Relaxed structures from a DFT study of Mn on Zr's site in ZrO2 (P42/nmc)

They can include metastable forms and reference structures, such as a clean host or a free molecule. Learned potentials proposed many of the starting structures, and made any amorphous part.

A periodic cell (1 Mn, 40 O and 19 Zr atoms, charge +3), relaxed in HSE06:
60
Lattice="3.6008 7.2017 -5.2272 3.6008 7.2017 5.2272 7.2017 -3.6008 -5.2272" pbc="T T T"
O 10.034 2.863 -8.033
O 10.068 6.042 -7.976
O 8.041 4.41 -7.656
Zr 6.292 4.417 -6.601
Zr 9.824 4.491 -6.393
O 6.266 6.198 -5.599
O 9.87 2.624 -5.405
O 6.338 2.772 -5.406
O 9.78 6.382 -5.39
O 13.415 9.965 -5.416
O 8.027 0.911 -5.051
O 8.18 4.485 -5.051
O 11.869 7.97 -5.039
O 4.691 8.051 -4.792
O 7.916 8.149 -4.79
Zr 8.184 -0.864 -3.99
Zr 4.484 6.119 -4.04
Zr 8.024 6.26 -3.99
Zr 4.542 2.619 -3.855
Zr 8.104 2.698 -3.923
Zr 11.704 9.9 -3.923
Zr 4.685 -0.921 -3.805
Zr 11.524 6.319 -3.804
O 6.246 5.956 -2.999
O 6.361 10.248 -3.002
O 9.89 2.623 -2.794
O 6.317 2.775 -2.795
O 9.774 9.737 -2.806
O 9.74 6.557 -2.749
O 4.421 4.376 -2.455
O 8.186 11.825 -2.454
O 8.031 0.933 -2.44
O 8.178 4.465 -2.441
O 11.768 8.19 -2.429
O 4.604 0.858 -2.244
O 4.968 8.139 -2.184
O 7.645 8.065 -2.18
Zr 6.312 4.418 -1.452
Zr 6.295 11.782 -1.45
Zr 2.714 4.581 -1.374
Zr 2.703 0.898 -1.308
Mn 6.305 8.102 -1.31
Zr 6.386 0.887 -1.244
Zr 9.822 4.512 -1.244
Zr 9.984 8.108 -1.166
O 2.743 2.8 -0.373
O 6.268 6.766 -0.434
O 6.341 9.44 -0.436
O 6.394 2.635 -0.19
O 10.028 6.217 -0.163
O 4.762 4.664 0.131
O 7.846 11.537 0.132
O 7.939 4.63 0.188
O 8.451 8.043 0.384
O 4.156 8.158 0.383
Zr 4.522 2.881 1.186
Zr 4.465 6.38 1.372
O 6.352 6.487 2.175
O 6.255 9.713 2.173
O 4.402 8.138 2.982

A periodic cell (1 Mn, 40 O and 19 Zr atoms, charge +2, atomic moments summing to 1 μB), relaxed in HSE06:
60
Lattice="3.6008 7.2017 -5.2272 3.6008 7.2017 5.2272 7.2017 -3.6008 -5.2272" pbc="T T T"
O 10.015 2.865 -8.059
O 10.04 6.057 -8.011
O 8.059 4.418 -7.633
Zr 6.309 4.445 -6.599
Zr 9.877 4.492 -6.415
O 6.283 6.219 -5.586
O 9.88 2.627 -5.432
O 6.332 2.781 -5.433
O 9.81 6.377 -5.421
O 13.421 9.951 -5.436
O 8.008 0.915 -5.028
O 8.203 4.492 -5.028
O 11.865 7.997 -5.01
O 7.955 8.151 -4.837
Zr 8.167 -0.869 -3.982
Zr 4.49 6.155 -4.017
Zr 8.045 6.278 -3.982
Zr 8.121 10.058 -4.019
Zr 4.532 2.645 -3.864
Zr 8.106 2.704 -3.92
Zr 11.707 9.906 -3.922
Zr 11.553 6.32 -3.825
O 2.659 2.55 -3.009
O 6.265 5.952 -3.025
O 6.346 10.257 -3.025
O 9.895 2.606 -2.815
O 6.316 2.801 -2.816
O 9.772 6.551 -2.783
O 9.798 9.746 -2.833
O 8.027 0.932 -2.409
O 4.43 4.407 -2.422
O 8.184 4.476 -2.41
O 11.754 8.192 -2.407
O 8.18 11.803 -2.422
O 4.593 0.876 -2.26
O 4.909 8.142 -2.167
O 7.705 8.068 -2.166
Zr 6.316 4.475 -1.429
Zr 2.7 4.564 -1.371
Zr 6.294 11.735 -1.429
Zr 2.706 0.904 -1.31
Mn 6.306 8.105 -1.303
Zr 6.364 0.907 -1.243
Zr 9.847 4.499 -1.243
Zr 9.934 8.117 -1.188
O 6.27 6.7 -0.451
O 6.347 9.512 -0.453
O 2.729 2.79 -0.36
O 6.394 2.658 -0.21
O 10.002 6.232 -0.194
O 4.751 4.637 0.167
O 7.947 4.611 0.217
O 7.861 11.576 0.167
O 1.054 0.859 0.39
O 4.163 8.147 0.402
O 8.45 8.065 0.404
Zr 8.258 6.29 1.402
Zr 4.478 6.366 1.364
O 6.35 6.457 2.219
O 4.417 8.129 2.968

A periodic cell (1 Mn, 40 O and 19 Zr atoms, charge +1, atomic moments summing to 1.9 μB), relaxed in HSE06:
60
Lattice="3.6008 7.2017 -5.2272 3.6008 7.2017 5.2272 7.2017 -3.6008 -5.2272" pbc="T T T"
O 9.979 2.843 -8.086
O 9.996 6.078 -8.055
O 8.07 4.431 -7.609
Zr 6.324 4.47 -6.59
Zr 9.911 4.489 -6.449
O 6.288 6.239 -5.569
O 9.883 2.619 -5.467
O 6.328 2.782 -5.466
O 9.844 6.366 -5.459
O 13.437 9.933 -5.462
O 7.992 0.904 -5.003
O 8.217 4.494 -5.002
O 11.848 8.026 -4.986
O 7.998 8.135 -4.863
Zr 8.137 -0.881 -3.955
Zr 4.5 6.193 -3.975
Zr 8.071 6.278 -3.956
Zr 8.106 10.009 -3.977
Zr 4.525 2.667 -3.891
Zr 8.103 2.698 -3.922
Zr 11.594 6.304 -3.87
Zr 11.704 9.9 -3.922
O 2.667 2.589 -2.981
O 6.286 5.955 -3.022
O 6.321 10.247 -3.024
O 9.828 9.756 -2.858
O 9.899 2.588 -2.842
O 6.308 2.811 -2.842
O 9.813 6.519 -2.825
O 8.021 0.924 -2.377
O 4.434 4.437 -2.385
O 8.186 4.475 -2.378
O 11.739 8.169 -2.382
O 8.173 11.764 -2.385
O 4.564 0.88 -2.277
O 4.85 8.115 -2.206
O 7.759 8.086 -2.203
Zr 2.682 4.528 -1.361
Zr 6.314 4.507 -1.396
Zr 6.292 11.693 -1.397
Zr 2.705 0.899 -1.308
Zr 6.33 0.917 -1.253
Zr 9.876 4.479 -1.253
Mn 6.303 8.099 -1.305
Zr 9.896 8.114 -1.221
O 6.293 6.641 -0.412
O 6.323 9.56 -0.415
O 2.72 2.759 -0.343
O 6.375 2.665 -0.235
O 9.966 6.233 -0.233
O 4.724 4.589 0.209
O 7.961 4.573 0.241
O 7.884 11.613 0.209
O 1.009 0.864 0.361
O 4.167 8.119 0.4
O 8.446 8.082 0.404
Zr 4.48 6.332 1.335
Zr 8.213 6.297 1.36
O 6.335 6.409 2.247
O 4.442 8.117 2.949

A periodic cell (1 Mn, 40 O and 19 Zr atoms, atomic moments summing to 2.9 μB), relaxed in HSE06:
60
Lattice="3.6008 7.2017 -5.2272 3.6008 7.2017 5.2272 7.2017 -3.6008 -5.2272" pbc="T T T"
O 9.949 2.808 -8.107
O 8.111 4.488 -7.553
Zr 10.079 4.489 -6.588
Zr 6.346 4.484 -6.51
O 6.298 6.321 -5.57
O 6.196 2.67 -5.501
O 10.012 2.726 -5.5
O 9.978 6.243 -5.475
O 13.47 9.923 -5.494
O 8.137 0.939 -4.954
O 4.44 4.522 -4.986
O 8.07 4.459 -4.956
O 8.124 8.071 -4.899
O 11.745 8.091 -4.926
Zr 8.172 -0.844 -3.928
Zr 8.105 2.701 -3.869
Zr 4.479 2.754 -3.943
Zr 8.033 6.239 -3.926
Zr 4.52 6.301 -3.944
Zr 11.65 6.329 -3.885
Zr 8.089 9.901 -3.943
Zr 11.705 9.9 -3.918
O 2.678 2.604 -2.961
O 6.274 5.918 -3.048
O 6.331 10.283 -3.049
O 6.384 -1.05 -2.875
O 9.929 2.631 -2.906
O 6.279 2.768 -2.906
O 9.821 6.449 -2.878
O 9.861 9.793 -2.879
O 4.403 4.415 -2.356
O 8.206 11.785 -2.357
O 4.579 0.848 -2.317
O 8.04 0.949 -2.321
O 8.171 4.452 -2.322
O 11.7 8.113 -2.327
O 4.819 8.098 -2.202
O 7.788 8.104 -2.2
Zr 2.701 0.897 -1.407
Zr 6.271 4.489 -1.383
Zr 9.733 8.109 -1.363
Zr 6.339 11.715 -1.383
Zr 2.66 4.516 -1.284
Zr 6.321 0.888 -1.23
Zr 9.889 4.509 -1.231
Mn 6.303 8.099 -0.92
O 6.261 6.304 -0.433
O 6.343 9.895 -0.434
O 2.71 2.677 -0.342
O 6.339 2.677 -0.267
O 9.831 6.357 -0.248
O 4.564 4.477 0.241
O 0.88 0.928 0.329
O 8.063 4.507 0.301
O 4.692 8.116 0.299
O 7.912 8.086 0.299
Zr 4.528 6.247 1.284
Zr 8.159 6.27 1.339
O 6.331 6.395 2.265
O 4.427 8.15 2.911

A periodic cell (1 Mn, 40 O and 19 Zr atoms, charge -1, atomic moments summing to 3.9 μB), relaxed in HSE06:
60
Lattice="3.6008 7.2017 -5.2272 3.6008 7.2017 5.2272 7.2017 -3.6008 -5.2272" pbc="T T T"
O 9.977 2.785 -8.096
O 8.165 4.514 -7.545
Zr 6.4 4.483 -6.524
Zr 10.089 4.5 -6.523
O 6.238 2.67 -5.524
O 9.905 2.679 -5.504
O 6.289 6.308 -5.549
O 9.904 6.321 -5.506
O 13.476 9.91 -5.489
O 8.091 8.097 -5.002
O 8.12 0.903 -4.935
O 4.443 4.497 -4.948
O 8.086 4.485 -4.93
O 11.71 8.115 -4.926
Zr 8.213 -0.871 -3.895
Zr 4.522 2.712 -3.944
Zr 8.155 2.702 -3.895
Zr 4.566 6.289 -3.906
Zr 8.122 6.313 -3.925
Zr 11.713 6.314 -3.923
Zr 8.152 9.864 -3.919
Zr 11.776 9.919 -3.914
O 6.345 5.994 -3.008
O 6.384 10.2 -2.991
O 6.404 -1.005 -2.882
O 2.716 2.608 -2.935
O 9.944 2.635 -2.887
O 6.312 2.73 -2.92
O 9.915 6.32 -2.879
O 9.95 9.895 -2.894
O 4.593 0.868 -2.387
O 8.076 8.102 -2.415
O 8.097 0.931 -2.317
O 4.456 4.43 -2.333
O 8.179 4.424 -2.296
O 11.735 8.107 -2.334
O 8.217 11.779 -2.31
O 4.775 8.098 -2.17
Zr 2.771 0.882 -1.37
Zr 6.307 4.518 -1.354
Zr 9.84 8.097 -1.386
Zr 6.349 0.921 -1.281
Zr 2.698 4.492 -1.265
Zr 9.938 4.501 -1.257
Zr 6.367 11.691 -1.345
Mn 6.364 8.093 -0.997
O 6.185 6.306 -0.365
O 2.675 2.665 -0.318
O 6.314 2.697 -0.281
O 9.849 6.336 -0.273
O 6.238 9.889 -0.341
O 7.974 8.083 0.228
O 4.51 4.468 0.277
O 8.072 4.517 0.3
O 0.866 0.906 0.382
O 4.322 8.097 0.411
Zr 4.546 6.252 1.311
Zr 8.207 6.283 1.33
O 6.373 6.356 2.28
O 4.517 8.075 2.978

A periodic cell (1 Mn, 40 O and 19 Zr atoms, charge -2, atomic moments summing to 4.8 μB), relaxed in HSE06:
60
Lattice="3.6008 7.2017 -5.2272 3.6008 7.2017 5.2272 7.2017 -3.6008 -5.2272" pbc="T T T"
O 9.9 2.665 -8.135
O 8.13 4.503 -7.554
Zr 9.976 4.518 -6.554
Zr 6.349 4.502 -6.513
O 9.87 6.329 -5.551
O 6.356 2.697 -5.544
O 9.852 2.701 -5.545
O 6.32 6.319 -5.51
O 13.513 9.865 -5.515
O 8.098 8.123 -4.97
O 8.132 0.885 -4.918
O 4.548 4.491 -4.926
O 8.075 4.513 -4.918
O 11.65 8.108 -4.933
Zr 8.11 -0.931 -3.922
Zr 4.477 2.691 -3.923
Zr 8.104 2.697 -3.924
Zr 4.511 6.301 -3.905
Zr 8.099 6.329 -3.922
Zr 11.709 6.294 -3.942
Zr 8.096 9.898 -3.907
Zr 11.704 9.9 -3.916
O 6.31 -0.873 -2.921
O 2.68 2.685 -2.877
O 6.291 2.685 -2.922
O 9.917 2.716 -2.922
O 6.304 6.124 -2.94
O 9.9 6.272 -2.92
O 9.908 9.937 -2.908
O 6.304 10.076 -2.939
O 4.488 8.097 -2.409
O 8.121 8.103 -2.409
O 4.49 0.917 -2.337
O 8.098 0.948 -2.297
O 4.467 4.47 -2.298
O 8.111 4.454 -2.298
O 11.68 8.099 -2.327
O 8.141 11.732 -2.297
Zr 2.705 0.898 -1.314
Zr 6.299 0.945 -1.318
Zr 2.658 4.496 -1.285
Zr 9.91 4.452 -1.318
Zr 6.285 4.566 -1.306
Mn 6.305 8.1 -1.301
Zr 9.834 8.082 -1.325
Zr 6.322 11.633 -1.306
O 2.685 2.678 -0.283
O 6.296 2.734 -0.288
O 9.938 6.269 -0.324
O 6.31 6.271 -0.209
O 6.298 9.929 -0.208
O 0.906 0.875 0.257
O 4.456 4.508 0.301
O 8.156 4.492 0.294
O 4.336 8.1 0.317
O 8.269 8.099 0.317
Zr 4.53 6.307 1.303
Zr 8.101 6.306 1.286
O 6.325 6.315 2.35
O 4.518 8.083 2.89

A periodic cell (1 Mn, 40 O and 19 Zr atoms, charge -3, atomic moments summing to 4.1 μB), relaxed in HSE06:
60
Lattice="3.6008 7.2017 -5.2272 3.6008 7.2017 5.2272 7.2017 -3.6008 -5.2272" pbc="T T T"
O 9.912 2.691 -8.158
O 8.11 4.455 -7.549
Zr 9.957 4.523 -6.594
Zr 6.343 4.488 -6.489
O 6.393 2.669 -5.555
O 9.786 2.727 -5.559
O 9.742 6.346 -5.62
O 6.313 6.323 -5.485
O 13.485 9.848 -5.526
O 8.081 8.164 -4.989
O 8.157 0.873 -4.899
O 4.546 4.466 -4.886
O 8.027 4.52 -4.896
O 11.64 8.075 -4.929
Zr 8.082 -0.967 -3.957
Zr 8.139 6.362 -3.958
Zr 4.45 2.601 -3.944
Zr 8.106 2.696 -3.93
Zr 11.814 6.245 -3.911
Zr 4.552 6.265 -3.873
Zr 8.066 9.938 -3.879
Zr 11.708 9.894 -3.916
O 6.294 -0.888 -2.966
O 9.922 6.286 -2.964
O 6.265 2.679 -2.924
O 9.943 2.729 -2.928
O 6.352 6.153 -2.919
O 9.901 9.921 -2.927
O 6.264 10.054 -2.921
O 2.735 2.835 -2.785
O 4.473 0.884 -2.366
O 4.494 8.098 -2.425
O 8.126 8.107 -2.429
O 8.091 0.974 -2.29
O 8.121 4.433 -2.291
O 11.703 8.149 -2.32
O 4.503 4.592 -2.241
O 8.111 11.63 -2.244
Zr 9.858 8.07 -1.362
Zr 2.71 0.897 -1.291
Zr 6.3 0.962 -1.319
Zr 9.913 4.43 -1.319
Zr 2.673 4.51 -1.259
Zr 6.312 4.58 -1.296
Mn 6.312 8.097 -1.343
Zr 6.304 11.62 -1.299
O 10.038 6.248 -0.384
O 2.681 2.674 -0.259
O 6.305 2.748 -0.296
O 6.303 6.301 -0.185
O 6.305 9.898 -0.189
O 0.911 0.835 0.24
O 4.445 4.538 0.341
O 8.15 4.515 0.298
O 4.215 8.136 0.258
O 8.367 8.058 0.258
Zr 8.017 6.336 1.312
Zr 4.571 6.401 1.291
O 6.293 6.173 2.44
O 4.539 8.116 2.871

A periodic cell (1 Mn, 40 O and 19 Zr atoms, charge +3), relaxed in DD-RSH-CAM:
60
Lattice="3.6008 7.2017 -5.2272 3.6008 7.2017 5.2272 7.2017 -3.6008 -5.2272" pbc="T T T"
O 10.034 2.855 -8.048
O 10.071 6.035 -7.978
O 8.043 4.412 -7.641
Zr 6.291 4.419 -6.607
Zr 9.813 4.492 -6.383
O 6.276 6.198 -5.608
O 9.869 2.619 -5.42
O 6.337 2.778 -5.422
O 9.772 6.385 -5.392
O 13.418 9.963 -5.43
O 8.016 0.913 -5.034
O 8.191 4.483 -5.034
O 11.86 7.971 -5.024
O 4.693 8.048 -4.783
O 7.915 8.152 -4.78
Zr 8.184 -0.867 -3.987
Zr 4.486 6.118 -4.043
Zr 8.023 6.263 -3.988
Zr 4.538 2.618 -3.858
Zr 8.104 2.699 -3.923
Zr 11.704 9.9 -3.922
Zr 4.686 -0.92 -3.802
Zr 11.523 6.318 -3.801
O 6.246 5.938 -3.012
O 6.362 10.264 -3.015
O 9.889 2.611 -2.81
O 6.317 2.787 -2.812
O 9.739 6.562 -2.752
O 9.774 9.747 -2.822
O 4.418 4.368 -2.453
O 8.187 11.834 -2.452
O 8.025 0.934 -2.424
O 8.183 4.464 -2.425
O 11.767 8.188 -2.415
O 4.604 0.868 -2.235
O 4.987 8.143 -2.179
O 7.628 8.062 -2.175
Zr 6.311 4.408 -1.46
Zr 6.296 11.793 -1.459
Zr 2.714 4.579 -1.379
Zr 2.703 0.897 -1.309
Mn 6.306 8.102 -1.309
Zr 6.383 0.886 -1.239
Zr 9.824 4.512 -1.239
Zr 9.995 8.107 -1.158
O 2.732 2.8 -0.382
O 6.264 6.784 -0.44
O 6.346 9.423 -0.441
O 6.391 2.637 -0.205
O 10.037 6.215 -0.166
O 4.767 4.666 0.133
O 7.84 11.536 0.135
O 7.948 4.628 0.204
O 8.469 8.042 0.398
O 4.139 8.159 0.397
Zr 4.522 2.882 1.183
Zr 4.468 6.381 1.369
O 6.355 6.486 2.164
O 6.251 9.711 2.163
O 4.402 8.127 2.991

A periodic cell (1 Mn, 40 O and 19 Zr atoms, charge +2, atomic moments summing to 1.2 μB), relaxed in DD-RSH-CAM:
60
Lattice="3.6008 7.2017 -5.2272 3.6008 7.2017 5.2272 7.2017 -3.6008 -5.2272" pbc="T T T"
O 9.933 2.767 -8.139
O 8.056 4.45 -7.6
Zr 6.247 4.476 -6.661
Zr 9.755 4.586 -6.409
O 6.124 6.193 -5.565
O 9.852 2.712 -5.488
O 6.384 2.799 -5.512
O 13.573 9.95 -5.531
O 9.805 6.449 -5.408
O 8.068 0.955 -5.017
O 8.166 4.582 -4.952
O 11.891 8.056 -5.027
O 7.897 8.137 -4.856
O 4.664 8.098 -4.665
Zr 4.434 6.14 -4.084
Zr 8.11 -0.804 -3.978
Zr 8.068 2.747 -3.987
Zr 8.065 10 -3.986
Zr 4.529 2.618 -3.879
Zr 8.146 6.368 -3.863
Zr 11.694 9.913 -3.903
Zr 11.643 6.388 -3.836
O 2.688 2.662 -2.983
O 9.853 2.659 -2.871
O 6.316 2.78 -2.854
O 6.229 6.454 -2.919
O 6.302 9.885 -2.9
O 9.846 9.871 -2.917
O 6.369 -1.067 -2.815
O 9.919 6.332 -2.804
O 8.07 11.733 -2.466
O 8.056 0.89 -2.424
O 4.515 4.536 -2.448
O 8.077 4.593 -2.377
O 11.729 8.161 -2.397
O 4.511 0.891 -2.255
O 8.125 7.968 -2.209
Mn 6.396 7.884 -1.676
O 4.574 8.037 -1.678
Zr 2.72 4.606 -1.38
Zr 6.266 11.796 -1.42
Zr 6.324 0.925 -1.334
Zr 6.289 4.5 -1.327
Zr 9.841 4.536 -1.325
Zr 2.687 0.906 -1.212
Zr 9.932 8.116 -1.215
O 6.443 6.495 -0.418
O 6.462 9.355 -0.434
O 6.316 2.667 -0.271
O 2.705 2.811 -0.333
O 10.041 6.23 -0.244
O 7.843 11.506 0.132
O 8.058 4.513 0.24
O 4.63 4.603 0.183
O 4.282 8.194 0.427
O 8.572 8.071 0.469
Zr 8.18 6.283 1.326
Zr 4.476 6.36 1.328
O 6.32 6.305 2.222
O 4.486 8.051 3.016

A periodic cell (1 Mn, 40 O and 19 Zr atoms, charge +1, atomic moments summing to 2 μB), relaxed in DD-RSH-CAM:
60
Lattice="3.6008 7.2017 -5.2272 3.6008 7.2017 5.2272 7.2017 -3.6008 -5.2272" pbc="T T T"
O 9.98 2.837 -8.096
O 8.063 4.429 -7.601
Zr 6.321 4.476 -6.594
Zr 9.896 4.484 -6.44
O 6.298 6.238 -5.571
O 9.884 2.605 -5.474
O 6.326 2.793 -5.474
O 9.845 6.366 -5.464
O 13.433 9.943 -5.47
O 7.98 0.906 -4.988
O 4.283 4.42 -5.007
O 8.228 4.493 -4.987
O 11.843 8.025 -4.976
O 8 8.135 -4.862
Zr 8.134 -0.884 -3.952
Zr 4.503 6.198 -3.973
Zr 8.073 6.282 -3.951
Zr 8.104 10.004 -3.973
Zr 4.52 2.67 -3.893
Zr 8.103 2.699 -3.921
Zr 11.601 6.3 -3.871
Zr 11.704 9.9 -3.923
O 2.668 2.592 -2.984
O 6.29 5.96 -3.021
O 6.316 10.242 -3.021
O 9.898 2.576 -2.857
O 6.309 2.823 -2.857
O 9.828 9.762 -2.869
O 6.385 -1.122 -2.837
O 9.822 6.52 -2.837
O 8.01 0.924 -2.369
O 4.435 4.437 -2.379
O 8.199 4.476 -2.37
O 11.747 8.172 -2.375
O 8.172 11.764 -2.378
O 4.566 0.89 -2.274
O 4.803 8.113 -2.223
O 7.804 8.088 -2.22
Zr 2.684 4.522 -1.366
Zr 6.318 4.491 -1.405
Zr 6.289 11.71 -1.404
Zr 2.703 0.899 -1.311
Zr 6.326 0.915 -1.251
Zr 9.881 4.481 -1.251
Mn 6.303 8.1 -1.306
Zr 9.912 8.116 -1.214
O 6.293 6.596 -0.396
O 6.319 9.605 -0.398
O 2.71 2.76 -0.344
O 6.376 2.657 -0.244
O 9.967 6.233 -0.239
O 4.723 4.579 0.219
O 7.965 4.574 0.251
O 1.007 0.865 0.364
O 4.173 8.114 0.399
O 8.441 8.087 0.402
Zr 4.485 6.33 1.333
Zr 8.207 6.299 1.357
O 6.338 6.407 2.244
O 4.44 8.107 2.952

A periodic cell (1 Mn, 40 O and 19 Zr atoms, atomic moments summing to 3 μB), relaxed in DD-RSH-CAM:
60
Lattice="3.6008 7.2017 -5.2272 3.6008 7.2017 5.2272 7.2017 -3.6008 -5.2272" pbc="T T T"
O 9.949 2.81 -8.118
O 8.106 4.495 -7.546
Zr 10.067 4.492 -6.593
Zr 6.347 4.482 -6.51
O 6.305 6.322 -5.578
O 6.196 2.668 -5.518
O 10.011 2.73 -5.518
O 9.978 6.241 -5.483
O 13.47 9.917 -5.506
O 4.451 4.525 -4.985
O 8.146 0.94 -4.943
O 8.059 4.459 -4.943
O 8.136 8.075 -4.885
O 11.729 8.094 -4.914
Zr 4.483 2.756 -3.95
Zr 8.173 -0.844 -3.929
Zr 8.104 2.7 -3.864
Zr 8.034 6.241 -3.927
Zr 4.517 6.297 -3.947
Zr 11.643 6.335 -3.883
Zr 8.091 9.904 -3.947
Zr 11.705 9.9 -3.916
O 6.274 5.912 -3.056
O 6.332 10.289 -3.056
O 2.676 2.601 -2.972
O 6.392 -1.051 -2.878
O 9.93 2.632 -2.919
O 6.277 2.767 -2.919
O 9.817 6.45 -2.879
O 9.86 9.79 -2.891
O 4.399 4.407 -2.354
O 8.209 11.794 -2.355
O 4.575 0.851 -2.304
O 8.039 0.954 -2.312
O 8.171 4.448 -2.314
O 11.704 8.106 -2.319
O 4.808 8.102 -2.191
O 7.8 8.098 -2.189
Zr 2.703 0.899 -1.407
Zr 6.266 4.493 -1.392
Zr 9.743 8.107 -1.366
Zr 6.343 11.707 -1.391
Zr 2.66 4.516 -1.283
Zr 6.32 0.89 -1.226
Zr 9.89 4.507 -1.226
Mn 6.304 8.099 -0.907
O 6.256 6.289 -0.432
O 6.35 9.909 -0.431
O 2.702 2.677 -0.35
O 6.341 2.683 -0.278
O 9.832 6.359 -0.254
O 4.553 4.474 0.242
O 0.869 0.924 0.342
O 8.079 4.506 0.313
O 4.682 8.121 0.311
O 7.923 8.079 0.313
Zr 4.524 6.243 1.277
Zr 8.168 6.264 1.345
O 6.331 6.398 2.254
O 4.432 8.147 2.923

A periodic cell (1 Mn, 40 O and 19 Zr atoms, charge -1, atomic moments summing to 3.9 μB), relaxed in DD-RSH-CAM:
60
Lattice="3.6008 7.2017 -5.2272 3.6008 7.2017 5.2272 7.2017 -3.6008 -5.2272" pbc="T T T"
O 9.977 2.783 -8.109
O 8.166 4.522 -7.533
Zr 6.399 4.485 -6.526
Zr 10.093 4.503 -6.525
O 6.294 6.307 -5.559
O 6.231 2.672 -5.54
O 9.912 2.683 -5.518
O 9.907 6.319 -5.509
O 13.475 9.908 -5.501
O 8.09 8.097 -4.987
O 8.127 0.904 -4.921
O 4.447 4.497 -4.943
O 8.079 4.485 -4.916
O 11.706 8.116 -4.911
Zr 8.213 -0.872 -3.897
Zr 4.523 2.712 -3.947
Zr 8.154 2.702 -3.891
Zr 4.564 6.286 -3.91
Zr 8.123 6.31 -3.923
Zr 11.714 6.317 -3.92
Zr 8.155 9.865 -3.919
Zr 11.777 9.92 -3.915
O 6.345 5.993 -3.015
O 6.387 10.198 -3.002
O 6.409 -0.997 -2.889
O 2.717 2.599 -2.946
O 9.945 2.635 -2.901
O 6.31 2.725 -2.934
O 9.914 6.318 -2.883
O 9.955 9.892 -2.906
O 4.592 0.868 -2.37
O 8.083 8.106 -2.403
O 8.101 0.929 -2.304
O 4.455 4.426 -2.328
O 8.177 4.416 -2.283
O 11.737 8.102 -2.322
O 8.218 11.787 -2.306
O 4.766 8.101 -2.166
Zr 2.768 0.881 -1.372
Zr 6.304 4.519 -1.358
Zr 9.841 8.094 -1.386
Zr 6.37 11.689 -1.35
Zr 6.348 0.921 -1.277
Zr 2.699 4.491 -1.263
Zr 9.938 4.5 -1.254
Mn 6.357 8.095 -0.993
O 6.177 6.298 -0.379
O 6.241 9.898 -0.35
O 2.668 2.662 -0.329
O 6.306 2.699 -0.294
O 9.848 6.335 -0.278
O 7.971 8.081 0.242
O 4.503 4.467 0.283
O 8.078 4.521 0.316
O 0.861 0.904 0.39
O 4.329 8.101 0.416
Zr 4.545 6.251 1.306
Zr 8.21 6.286 1.335
O 6.373 6.363 2.265
O 4.517 8.072 2.989

A periodic cell (1 Mn, 40 O and 19 Zr atoms, charge -2, atomic moments summing to 4.8 μB), relaxed in DD-RSH-CAM:
60
Lattice="3.6008 7.2017 -5.2272 3.6008 7.2017 5.2272 7.2017 -3.6008 -5.2272" pbc="T T T"
O 9.896 2.656 -8.148
O 8.132 4.516 -7.541
Zr 6.35 4.503 -6.511
Zr 9.975 4.52 -6.55
O 6.359 2.694 -5.556
O 9.849 2.703 -5.555
O 9.875 6.33 -5.562
O 6.327 6.318 -5.518
O 13.528 9.863 -5.529
O 8.095 8.122 -4.966
O 8.129 0.881 -4.904
O 4.556 4.493 -4.913
O 8.077 4.517 -4.904
O 11.639 8.113 -4.918
Zr 8.113 -0.936 -3.922
Zr 4.471 2.689 -3.923
Zr 8.104 2.698 -3.924
Zr 4.507 6.307 -3.906
Zr 8.096 6.332 -3.921
Zr 11.713 6.296 -3.942
Zr 8.099 9.893 -3.907
Zr 11.705 9.9 -3.917
O 6.309 -0.864 -2.934
O 2.68 2.68 -2.88
O 6.287 2.686 -2.937
O 9.921 2.714 -2.936
O 6.301 6.142 -2.94
O 9.901 6.264 -2.933
O 9.912 9.948 -2.922
O 6.306 10.059 -2.939
O 4.473 8.097 -2.411
O 8.136 8.103 -2.411
O 4.492 0.922 -2.328
O 8.102 0.951 -2.286
O 4.465 4.471 -2.287
O 8.108 4.451 -2.287
O 11.678 8.086 -2.313
O 8.142 11.731 -2.287
Zr 2.704 0.898 -1.315
Zr 6.299 0.946 -1.322
Zr 2.657 4.496 -1.282
Zr 9.909 4.451 -1.322
Zr 6.282 4.567 -1.309
Mn 6.303 8.101 -1.302
Zr 9.835 8.079 -1.323
Zr 6.325 11.634 -1.308
O 2.679 2.68 -0.29
O 6.28 2.737 -0.303
O 9.934 6.268 -0.333
O 6.31 6.257 -0.207
O 6.297 9.943 -0.205
O 0.91 0.876 0.26
O 4.447 4.505 0.314
O 8.168 4.486 0.308
O 4.355 8.101 0.317
O 8.251 8.099 0.317
Zr 4.535 6.309 1.304
Zr 8.097 6.302 1.285
O 6.327 6.319 2.346
O 4.516 8.076 2.899

A periodic cell (40 O and 20 Zr atoms), relaxed in DD-RSH-CAM:
60
Lattice="3.6008 7.2017 -5.2272 3.6008 7.2017 5.2272 7.2017 -3.6008 -5.2272" pbc="T T T"
O 9.888 2.712 -8.13
O 8.096 4.529 -7.536
Zr 6.295 4.505 -6.531
Zr 9.905 4.502 -6.526
O 6.271 2.704 -5.521
O 9.92 2.701 -5.519
O 6.309 6.304 -5.518
O 9.905 6.295 -5.49
O 13.486 9.909 -5.516
O 4.484 4.514 -4.953
O 8.103 0.911 -4.922
O 8.091 4.494 -4.922
O 8.111 8.104 -4.922
O 11.701 8.098 -4.922
Zr 8.107 -0.895 -3.918
Zr 4.49 2.711 -3.93
Zr 8.098 2.702 -3.894
Zr 4.489 6.307 -3.91
Zr 8.086 6.297 -3.918
Zr 11.686 6.304 -3.898
Zr 8.102 9.9 -3.912
Zr 11.697 9.907 -3.927
O 6.309 -0.894 -2.877
O 2.696 2.677 -2.908
O 6.285 2.711 -2.906
O 9.909 2.699 -2.903
O 6.292 6.282 -2.91
O 9.886 6.299 -2.877
O 6.3 9.923 -2.909
O 9.905 9.894 -2.904
O 4.509 0.891 -2.306
O 8.1 0.915 -2.309
O 4.483 4.492 -2.341
O 8.095 4.494 -2.309
O 4.502 8.099 -2.313
O 8.09 8.109 -2.313
O 11.7 8.074 -2.308
O 8.109 11.716 -2.339
Zr 2.697 0.902 -1.317
Zr 6.305 0.89 -1.291
Zr 2.698 4.501 -1.301
Zr 6.286 4.5 -1.307
Zr 9.892 4.515 -1.292
Zr 6.296 8.105 -1.284
Zr 9.891 8.106 -1.301
Zr 6.306 11.71 -1.306
O 2.685 2.7 -0.29
O 6.307 2.698 -0.292
O 6.281 6.299 -0.296
O 9.893 6.312 -0.263
O 6.305 9.91 -0.296
O 0.878 0.9 0.305
O 4.506 4.492 0.274
O 8.094 4.512 0.304
O 4.496 8.109 0.303
O 8.088 8.099 0.303
Zr 4.503 6.295 1.296
Zr 8.11 6.303 1.33
O 6.296 6.327 2.319
O 4.486 8.115 2.922
